Relaxed structures: Mo4AlS8

Films of Mo4AlS8 with (001) faces were cut to different thicknesses. Each has the bulk's composition, and bare surfaces. The in-plane lattice was held at the bulk's, and all atoms relaxed.

Mo4AlS8 (I-4m2), spin-polarized, relaxed in r2SCAN:
{"group": "I-4m2", "cell": {"a": 6.931, "c": 9.749}, "sites": [["Al", "2d", 0, 0.5, 0.75], ["Mo", "8i", 0, 0.2941, 0.349], ["S", "8i", 0, 0.2313, 0.6166], ["S", "8i", 0, 0.2367, 0.1138]]}

The (001) surface of Mo4AlS8 (I-4m2), 4.8 Å film, spin-polarized, relaxed in r2SCAN:
13
Lattice="6.9147 0.0003 0 -0.0003 6.9147 0 0 0 15.6173" pbc="T T F"
S 0.057 1.761 6.372
S 0.057 5.153 6.372
S 3.515 1.541 6.555
S 3.515 5.375 6.555
Mo 1.542 0 6.951
Mo 5.488 0 6.951
Al 3.515 3.458 7.809
Mo 0.057 1.484 8.667
Mo 0.057 5.43 8.667
S 1.598 3.457 9.062
S 5.432 3.458 9.062
S 1.819 0 9.245
S 5.211 0 9.245

The (001) surface of Mo4AlS8 (I-4m2), 4.8 Å film, spin-polarized, relaxed in PBEsol:
13
Lattice="6.8324 0.0003 0 -0.0003 6.8324 0 0 0 15.6173" pbc="T T F"
S 0.057 1.776 6.404
S 0.057 5.057 6.404
S 3.473 1.515 6.534
S 3.473 5.317 6.534
Mo 1.529 0 6.939
Mo 5.417 0 6.939
Al 3.473 3.416 7.809
Mo 0.057 1.472 8.679
Mo 0.057 5.36 8.679
S 1.572 3.416 9.083
S 5.374 3.416 9.083
S 1.833 0 9.214
S 5.113 0 9.214

The (001) surface of Mo4AlS8 (I-4m2), 9.7 Å film, spin-polarized, relaxed in r2SCAN:
26
Lattice="6.9147 0.0003 0 -0.0003 6.9147 0 0 0 20.4483" pbc="T T F"
S 0.057 1.776 6.425
S 0.057 5.139 6.425
S 3.515 1.537 6.492
S 3.515 5.378 6.492
Mo 1.523 0 6.948
Mo 5.506 0 6.948
Al 3.515 3.458 7.704
Mo 0.057 1.447 8.775
Mo 0.057 5.468 8.775
S 1.662 3.457 9.072
S 5.367 3.458 9.072
S 1.862 0 9.191
S 5.167 0 9.191
S 3.515 1.653 11.257
S 3.515 5.262 11.257
S 0.057 1.852 11.376
S 0.057 5.062 11.376
Mo 2.068 3.457 11.673
Mo 4.961 3.458 11.673
Al 0.058 0 12.744
Mo 3.515 1.992 13.5
Mo 3.515 4.923 13.5
S 1.978 0 13.957
S 5.052 0 13.957
S 1.739 3.457 14.023
S 5.291 3.458 14.023

The (001) surface of Mo4AlS8 (I-4m2), 9.7 Å film, spin-polarized, relaxed in PBEsol:
26
Lattice="6.8324 0.0003 0 -0.0003 6.8324 0 0 0 20.4483" pbc="T T F"
S 3.473 1.503 6.493
S 0.057 1.785 6.474
S 0.057 5.047 6.474
S 3.473 5.33 6.493
Mo 1.507 0 6.969
Mo 5.44 0 6.969
Al 3.473 3.416 7.713
Mo 0.057 1.441 8.808
Mo 0.057 5.391 8.808
S 1.635 3.416 9.102
S 5.311 3.416 9.102
S 1.868 0 9.205
S 5.078 0 9.205
S 3.473 1.605 11.243
S 3.473 5.228 11.243
S 0.057 1.838 11.346
S 0.057 4.994 11.346
Mo 2.031 3.416 11.64
Mo 4.914 3.416 11.64
Al 0.057 0 12.736
Mo 3.473 1.967 13.479
Mo 3.473 4.866 13.479
S 1.97 0 13.955
S 4.976 0 13.955
S 1.688 3.416 13.975
S 5.258 3.416 13.975

The (001) surface of Mo4AlS8 (I-4m2), 14.5 Å film, spin-polarized, relaxed in r2SCAN:
39
Lattice="6.9147 0.0003 0 -0.0003 6.9147 0 0 0 25.2793" pbc="T T F"
S 0.057 1.775 6.395
S 0.057 5.14 6.395
S 3.515 1.538 6.465
S 3.515 5.377 6.465
Mo 1.524 0 6.921
Mo 5.506 0 6.921
Al 3.515 3.458 7.681
Mo 0.057 1.448 8.744
Mo 0.057 5.467 8.744
S 1.667 3.457 9.049
S 5.363 3.458 9.049
S 1.864 0 9.164
S 5.166 0 9.164
S 3.515 1.633 11.316
S 0.057 1.859 11.336
S 0.057 5.056 11.336
S 3.515 5.282 11.316
Mo 2.09 3.457 11.671
Mo 4.939 3.458 11.671
Al 0.058 0 12.64
Mo 3.515 2.033 13.608
Mo 3.515 4.882 13.608
S 1.916 0 13.943
S 5.113 0 13.943
S 1.69 3.457 13.963
S 5.34 3.458 13.963
S 0.057 1.806 16.116
S 0.057 5.108 16.116
S 3.515 1.609 16.23
S 3.515 5.306 16.23
Mo 1.506 0 16.535
Mo 5.524 0 16.535
Al 3.515 3.458 17.599
Mo 0.057 1.467 18.359
Mo 0.057 5.448 18.359
S 1.595 3.457 18.815
S 5.435 3.458 18.815
S 1.832 0 18.885
S 5.197 0 18.885

The (001) surface of Mo4AlS8 (I-4m2), 14.5 Å film, spin-polarized, relaxed in PBEsol:
39
Lattice="6.8324 0.0003 0 -0.0003 6.8324 0 0 0 25.2793" pbc="T T F"
S 3.473 1.502 6.49
S 0.057 1.784 6.471
S 0.057 5.049 6.471
S 3.473 5.33 6.49
Mo 1.507 0 6.973
Mo 5.439 0 6.973
Al 3.473 3.416 7.708
Mo 0.057 1.445 8.806
Mo 0.057 5.387 8.806
S 1.644 3.416 9.103
S 5.302 3.416 9.103
S 1.867 0 9.209
S 5.079 0 9.209
S 3.473 1.575 11.339
S 0.057 1.858 11.332
S 0.057 4.975 11.332
S 3.473 5.258 11.339
Mo 2.07 3.416 11.651
Mo 4.875 3.416 11.651
Al 0.057 0 12.64
Mo 3.473 2.014 13.628
Mo 3.473 4.819 13.628
S 1.915 0 13.947
S 5.031 0 13.947
S 1.632 3.416 13.941
S 5.314 3.416 13.941
S 0.057 1.81 16.07
S 0.057 5.022 16.07
S 3.473 1.587 16.176
S 3.473 5.246 16.176
Mo 1.502 0 16.473
Mo 5.444 0 16.473
Al 3.473 3.416 17.571
Mo 0.057 1.45 18.307
Mo 0.057 5.382 18.307
S 1.841 0 18.809
S 5.106 0 18.809
S 1.559 3.416 18.789
S 5.387 3.416 18.789
